Relaxed structures: HfPt2S3Se3

In a sheet of HfPt2S3Se3, one S atom in 9 (site 2 of 3) was replaced by N, As or Te. All runs used one cell of 27 atoms, in which the atoms and the in-plane lattice relaxed.

A sheet of HfPt2S3Se3, relaxed in r2SCAN:
27
Lattice="7.9069 7.1642 0 -10.0521 3.5775 0 0 0 16.3288" pbc="T T F"
Se -4.694 2.786 6.532
Se -5.409 6.367 6.532
Se 3.928 6.37 6.532
Se -8.023 3.983 6.825
Se 1.314 3.986 6.825
Se 0.599 7.566 6.825
S -1.244 1.613 6.957
S -1.959 5.194 6.957
S -2.675 8.774 6.957
Pt -6.656 2.394 8.166
Pt -10.035 3.581 8.225
Pt -0.698 3.584 8.225
Hf -4.178 4.751 8.229
Hf 5.159 4.754 8.229
Pt -7.371 5.975 8.166
Pt 1.966 5.978 8.166
Pt -1.413 7.165 8.225
Hf 4.444 8.334 8.229
S 0.684 1.998 9.397
S -0.031 5.579 9.397
S -0.746 9.159 9.397
S -6.243 4.338 9.585
S 3.094 4.341 9.585
S 2.379 7.922 9.585
Se -2.68 3.188 9.791
Se -3.395 6.769 9.791
Se 5.942 6.772 9.791

A sheet of HfPt2S3Se3, relaxed in PBEsol:
27
Lattice="7.776 7.1003 0 -9.9067 3.5688 0 0 0 16.3288" pbc="T T F"
Se -4.625 2.775 6.451
Se -5.335 6.331 6.451
Se 3.861 6.318 6.451
Se -7.863 3.977 6.847
Se 1.333 3.964 6.847
Se 0.623 7.521 6.847
S -1.238 1.602 7.015
S -1.948 5.158 7.015
S -2.658 8.715 7.015
Pt -6.495 2.401 8.185
Pt -9.875 3.575 8.245
Pt -0.679 3.563 8.245
Hf -4.228 4.703 8.186
Hf 4.968 4.69 8.186
Pt 1.992 5.945 8.185
Pt -7.205 5.958 8.185
Pt -1.389 7.119 8.245
Hf 4.258 8.247 8.186
S 0.702 1.989 9.402
S -0.009 5.546 9.402
S -0.719 9.102 9.402
Se -2.678 3.163 9.725
S -6.167 4.316 9.651
S 3.029 4.303 9.651
Se -3.388 6.72 9.725
Se 5.808 6.707 9.725
S 2.319 7.86 9.651

A sheet of HfPt2S3Se3, relaxed in r2SCAN+rVV10:
27
Lattice="7.8501 7.13 0 -9.9866 3.5677 0 0 0 16.3288" pbc="T T F"
Se -4.659 2.778 6.527
Se -5.371 6.344 6.527
Se 3.903 6.342 6.527
Se -7.97 3.971 6.82
Se 1.305 3.969 6.82
Se 0.593 7.535 6.82
S -1.237 1.607 6.943
S -1.949 5.173 6.943
S -2.661 8.739 6.943
Pt -6.608 2.388 8.167
Pt -9.973 3.57 8.223
Pt -0.698 3.569 8.223
Hf -4.151 4.733 8.23
Hf 5.124 4.731 8.23
Pt -7.32 5.954 8.167
Pt 1.954 5.953 8.167
Pt -1.411 7.135 8.223
Hf 4.411 8.297 8.23
S 0.675 1.989 9.402
S -0.037 5.555 9.402
S -0.749 9.121 9.402
S -6.206 4.323 9.595
S 3.068 4.321 9.595
S 2.356 7.887 9.595
Se -2.667 3.175 9.8
Se -3.379 6.741 9.8
Se 5.895 6.74 9.8

A sheet of HfPt2S3Se3, relaxed in HSE12s:
27
Lattice="7.8896 7.1274 0 -10.0221 3.5501 0 0 0 16.3288" pbc="T T F"
Se -4.691 2.764 6.58
Se -5.401 6.323 6.58
Se 3.91 6.333 6.58
Se -8.023 3.949 6.826
Se 1.288 3.958 6.826
Se 0.577 7.518 6.826
S -1.226 1.606 6.936
S -1.937 5.165 6.936
S -2.648 8.724 6.936
Pt -6.668 2.369 8.153
Pt -10.014 3.552 8.216
Pt -0.702 3.561 8.216
Pt -7.379 5.929 8.153
Pt 1.932 5.938 8.153
Pt -1.413 7.12 8.216
Hf -4.099 4.733 8.255
Hf 5.212 4.742 8.255
Hf 4.501 8.301 8.255
S 0.665 1.983 9.373
S -0.046 5.543 9.373
S -0.757 9.102 9.373
S -6.234 4.307 9.531
S 3.077 4.316 9.531
S 2.367 7.875 9.531
Se -2.642 3.173 9.837
Se -3.353 6.733 9.837
Se 5.958 6.742 9.837

N substituting for S (site 2 of 3) in a sheet of HfPt2S3Se3, 1 in 9, spin-polarized, relaxed in r2SCAN:
27
Lattice="7.8518 7.1157 0 -9.9827 3.5539 0 0 0 16.3288" pbc="T T F"
Se -4.603 2.736 6.632
Se -5.388 6.321 6.611
Se 3.943 6.378 6.632
S -1.189 1.612 6.752
Se -7.987 3.936 6.752
Se 1.279 3.97 6.752
Se 0.592 7.515 6.83
S -1.998 5.144 7.044
S -2.71 8.709 7.044
Pt 2.541 2.357 8.146
Pt 0.011 0.061 8.188
Pt -6.619 2.391 8.159
Pt -0.677 3.504 8.188
Pt 1.949 5.923 8.159
Hf -3.073 1.236 8.313
Hf -4.239 4.682 8.321
Hf 5.026 4.721 8.321
Pt -1.415 7.114 8.266
N 0.643 1.978 8.851
S -0.032 5.486 9.398
S -0.763 9.149 9.398
S 2.469 7.89 9.462
S -6.326 4.324 9.628
S 2.962 4.25 9.628
Se -3.382 6.721 9.833
Se -2.58 3.217 9.905
Se 5.995 6.711 9.905

N substituting for S (site 2 of 3) in a sheet of HfPt2S3Se3, 1 in 9, spin-polarized, relaxed in PBEsol:
27
Lattice="7.7249 7.0288 0 -9.8321 3.5224 0 0 0 16.3288" pbc="T T F"
Se -5.327 6.251 6.542
Se -4.512 2.675 6.602
Se 3.884 6.343 6.602
S -1.134 1.602 6.715
Se -7.864 3.91 6.765
Se 1.264 3.915 6.765
Se 0.595 7.434 6.843
S -2.002 5.094 7.064
S -2.701 8.596 7.064
Pt -0.008 0.076 8.192
Pt 2.525 2.333 8.167
Pt -6.485 2.385 8.167
Pt -0.68 3.443 8.192
Pt 1.951 5.853 8.167
Hf -2.942 1.241 8.326
Hf -4.254 4.618 8.273
Hf 4.869 4.648 8.273
Pt -1.402 7.035 8.282
N 0.631 1.955 8.909
S -0.027 5.414 9.397
S 2.474 7.809 9.449
S -0.755 9.059 9.397
S 2.894 4.201 9.673
S -6.249 4.273 9.673
Se -3.37 6.642 9.795
Se -2.558 3.218 9.913
Se 5.897 6.592 9.913

N substituting for S (site 2 of 3) in a sheet of HfPt2S3Se3, 1 in 9, spin-polarized, relaxed in r2SCAN+rVV10:
27
Lattice="7.7969 7.0812 0 -9.9187 3.5431 0 0 0 16.3288" pbc="T T F"
Se -4.57 2.725 6.625
Se -5.352 6.296 6.6
Se 3.917 6.352 6.625
S -1.176 1.606 6.738
Se -7.933 3.924 6.75
Se 1.273 3.952 6.75
Se 0.589 7.483 6.828
S -1.989 5.122 7.034
S -2.698 8.672 7.034
Pt 2.532 2.347 8.149
Pt 0.007 0.062 8.188
Pt -6.572 2.385 8.163
Pt -0.677 3.487 8.188
Pt 1.938 5.896 8.163
Hf -3.045 1.233 8.31
Hf -4.22 4.663 8.317
Hf 4.984 4.697 8.317
Pt -1.412 7.083 8.264
N 0.634 1.968 8.857
S -0.037 5.461 9.405
S -0.766 9.109 9.405
S 2.453 7.855 9.472
S 2.937 4.23 9.643
S -6.289 4.307 9.643
Se -3.37 6.692 9.835
Se -2.569 3.205 9.91
Se 5.948 6.677 9.91

N substituting for S (site 2 of 3) in a sheet of HfPt2S3Se3, 1 in 9, spin-polarized, relaxed in HSE12s:
27
Lattice="7.8413 7.0818 0 -9.96 3.5266 0 0 0 16.3288" pbc="T T F"
Se -4.616 2.729 6.641
Se -5.375 6.281 6.64
Se 3.922 6.325 6.641
S -1.197 1.599 6.786
Se -7.972 3.905 6.759
Se 1.275 3.95 6.759
Se 0.579 7.47 6.841
S -1.966 5.117 7.043
S -2.675 8.665 7.043
Pt 2.53 2.344 8.133
Pt 0.019 0.06 8.183
Pt -6.622 2.365 8.154
Pt -0.666 3.488 8.183
Pt 1.929 5.891 8.154
Hf -3.13 1.214 8.308
Hf -4.175 4.667 8.339
Hf 5.073 4.705 8.339
Pt -1.404 7.074 8.27
N 0.64 1.966 8.824
S -0.029 5.453 9.384
S -0.757 9.099 9.384
S 2.428 7.839 9.465
S 2.961 4.229 9.586
S -6.308 4.296 9.586
Se -2.55 3.182 9.902
Se -3.34 6.687 9.87
Se 6.003 6.7 9.902

As substituting for S (site 2 of 3) in a sheet of HfPt2S3Se3, 1 in 9, relaxed in r2SCAN:
27
Lattice="7.8587 7.147 0 -10.0011 3.5802 0 0 0 16.3288" pbc="T T F"
Se -5.313 6.376 6.557
Se -4.657 2.756 6.665
S -1.994 5.234 6.737
Se 3.904 6.39 6.665
S -2.687 8.704 6.737
Se 0.509 7.538 6.781
S -1.199 1.62 6.899
Se 1.223 3.932 6.852
Se -8.076 3.995 6.852
Pt 1.886 5.958 8.138
Pt 1.174 9.527 8.138
Pt -0.793 3.58 8.239
Hf -3.94 4.814 8.203
Pt -7.355 5.968 8.162
Pt -1.505 7.136 8.165
Pt 7.787 7.112 8.239
Hf -4.645 8.345 8.203
Hf -3.184 1.223 8.351
S -0.124 5.58 9.369
S -0.828 9.103 9.369
S -6.168 4.325 9.478
S 3.111 4.36 9.478
S 2.39 7.914 9.46
As 0.628 1.985 9.56
Se -3.384 6.761 9.902
Se -2.671 3.231 9.963
Se 5.919 6.714 9.963

As substituting for S (site 2 of 3) in a sheet of HfPt2S3Se3, 1 in 9, relaxed in PBEsol:
27
Lattice="7.7295 7.0747 0 -9.854 3.5629 0 0 0 16.3288" pbc="T T F"
Se -5.219 6.332 6.587
Se -4.567 2.737 6.706
S -1.961 5.188 6.69
Se 3.856 6.339 6.706
S -2.651 8.64 6.69
S -1.179 1.608 6.841
Se 0.463 7.467 6.775
Se 1.18 3.886 6.851
Se -7.98 3.974 6.851
Pt 1.842 5.904 8.127
Pt 1.136 9.439 8.127
Pt -0.847 3.543 8.218
Hf -3.82 4.793 8.234
Pt -7.242 5.928 8.155
Pt 7.6 7.024 8.218
Pt -1.548 7.065 8.157
Hf -4.519 8.291 8.234
Hf -3.046 1.235 8.383
S -0.168 5.524 9.348
S -0.866 9.019 9.348
S 2.358 7.846 9.418
As 0.591 1.962 9.546
S -6.07 4.29 9.451
S 3.065 4.328 9.451
Se -2.629 3.215 10.024
Se 5.828 6.643 10.024
Se -3.349 6.706 9.964

As substituting for S (site 2 of 3) in a sheet of HfPt2S3Se3, 1 in 9, relaxed in r2SCAN+rVV10:
27
Lattice="7.7987 7.1096 0 -9.9313 3.5686 0 0 0 16.3288" pbc="T T F"
Se -5.279 6.348 6.552
Se -4.622 2.746 6.657
S -1.978 5.211 6.724
Se 3.875 6.358 6.657
S -2.668 8.667 6.724
Se 1.215 3.913 6.85
Se -8.017 3.982 6.85
Se 0.504 7.503 6.778
S -1.189 1.613 6.88
Pt 1.873 5.93 8.142
Pt 1.164 9.482 8.142
Pt -0.798 3.562 8.236
Hf -3.912 4.793 8.202
Pt -7.301 5.945 8.168
Pt -1.504 7.102 8.164
Pt 7.72 7.074 8.236
Hf -4.615 8.309 8.202
Hf -3.156 1.22 8.345
S -0.13 5.552 9.375
S -0.831 9.061 9.375
S -6.125 4.308 9.491
S 3.088 4.339 9.491
S 2.371 7.876 9.472
As 0.617 1.974 9.567
Se -3.368 6.73 9.908
Se -2.658 3.215 9.968
Se 5.868 6.68 9.968

Te substituting for S (site 2 of 3) in a sheet of HfPt2S3Se3, 1 in 9, relaxed in r2SCAN:
27
Lattice="7.9468 7.2066 0 -10.1053 3.6013 0 0 0 16.3288" pbc="T T F"
Se -4.748 2.84 6.585
Se -5.389 6.416 6.622
Se 3.935 6.363 6.585
S -1.933 5.247 6.753
Se 0.55 7.603 6.783
S -2.647 8.824 6.753
Se -8.12 4.009 6.873
Se 1.27 3.989 6.873
S -1.299 1.614 7.068
Pt 1.93 6.019 8.144
Pt 1.216 9.595 8.144
Hf -3.907 4.855 8.207
Pt -7.395 6.016 8.175
Pt -1.472 7.199 8.151
Hf -4.62 8.428 8.207
Hf 4.334 8.358 8.221
Pt -0.787 3.652 8.25
Pt -2.202 10.737 8.25
S -6.162 4.358 9.434
S 3.211 4.419 9.434
S -0.097 5.661 9.361
S -0.793 9.146 9.361
S 2.322 7.956 9.591
Te 0.64 2.001 9.724
Se -2.749 3.175 9.846
Se 5.909 6.821 9.846
Se -3.372 6.819 9.88

Te substituting for S (site 2 of 3) in a sheet of HfPt2S3Se3, 1 in 9, relaxed in PBEsol:
27
Lattice="7.8109 7.1414 0 -9.9548 3.5933 0 0 0 16.3288" pbc="T T F"
Se -4.672 2.865 6.58
Se 3.883 6.28 6.58
S -1.886 5.218 6.709
Se -5.285 6.386 6.664
S -2.595 8.771 6.709
Se 0.522 7.546 6.782
Se -7.999 3.991 6.88
Se 1.244 3.963 6.88
S -1.323 1.596 7.087
Pt 1.903 5.982 8.144
Pt -1.496 7.143 8.142
Pt 1.197 9.521 8.144
Pt -0.818 3.631 8.241
Hf -3.77 4.841 8.233
Pt -7.282 5.988 8.175
Hf 4.167 8.274 8.203
Hf -4.479 8.395 8.233
Pt -2.219 10.647 8.241
S -0.121 5.623 9.346
S -0.81 9.075 9.346
S -6.05 4.342 9.406
S 3.179 4.387 9.406
S 2.224 7.886 9.625
Te 0.595 1.979 9.711
Se -2.726 3.119 9.861
Se -3.32 6.779 9.935
Se 5.778 6.793 9.861

Te substituting for S (site 2 of 3) in a sheet of HfPt2S3Se3, 1 in 9, relaxed in r2SCAN+rVV10:
27
Lattice="7.8886 7.1696 0 -10.0374 3.5895 0 0 0 16.3288" pbc="T T F"
Se -4.715 2.834 6.577
Se 3.908 6.329 6.577
Se -5.349 6.391 6.617
S -1.918 5.224 6.739
S -2.629 8.786 6.739
Se 0.544 7.568 6.779
Se -8.062 3.995 6.869
Se 1.263 3.971 6.869
S -1.296 1.606 7.058
Pt 1.918 5.992 8.147
Pt -1.472 7.165 8.15
Pt 1.207 9.55 8.147
Pt -0.788 3.635 8.247
Hf -3.875 4.835 8.208
Pt -7.343 5.992 8.177
Hf 4.287 8.315 8.218
Hf -4.585 8.393 8.208
Pt -2.197 10.687 8.247
S -6.119 4.341 9.445
S 3.19 4.398 9.445
S -0.102 5.635 9.367
S -0.795 9.104 9.367
S 2.297 7.918 9.608
Te 0.631 1.991 9.728
Se -2.736 3.157 9.85
Se 5.859 6.791 9.85
Se -3.355 6.789 9.889

Te substituting for S (site 2 of 3) in a sheet of HfPt2S3Se3, 1 in 9, relaxed in HSE12s:
27
Lattice="7.9259 7.1713 0 -10.0724 3.5768 0 0 0 16.3288" pbc="T T F"
Se -4.745 2.804 6.592
Se 3.907 6.342 6.592
Se -5.386 6.376 6.594
S -1.925 5.221 6.788
Se 0.554 7.562 6.801
S -2.634 8.77 6.788
Se -8.094 3.984 6.886
Se 1.268 3.967 6.886
S -1.26 1.611 7.061
Pt 1.918 5.982 8.146
Pt 1.207 9.544 8.146
Pt -0.77 3.634 8.248
Hf -3.94 4.817 8.2
Pt -7.369 5.979 8.168
Pt -1.451 7.161 8.155
Hf 4.387 8.327 8.235
Hf -4.65 8.37 8.2
Pt -2.177 10.679 8.248
S -6.169 4.325 9.438
S 3.176 4.391 9.438
S -0.091 5.63 9.35
S -0.784 9.098 9.35
S 2.329 7.916 9.556
Te 0.649 1.992 9.704
Se -2.717 3.177 9.846
Se 5.922 6.777 9.846
Se -3.353 6.782 9.859
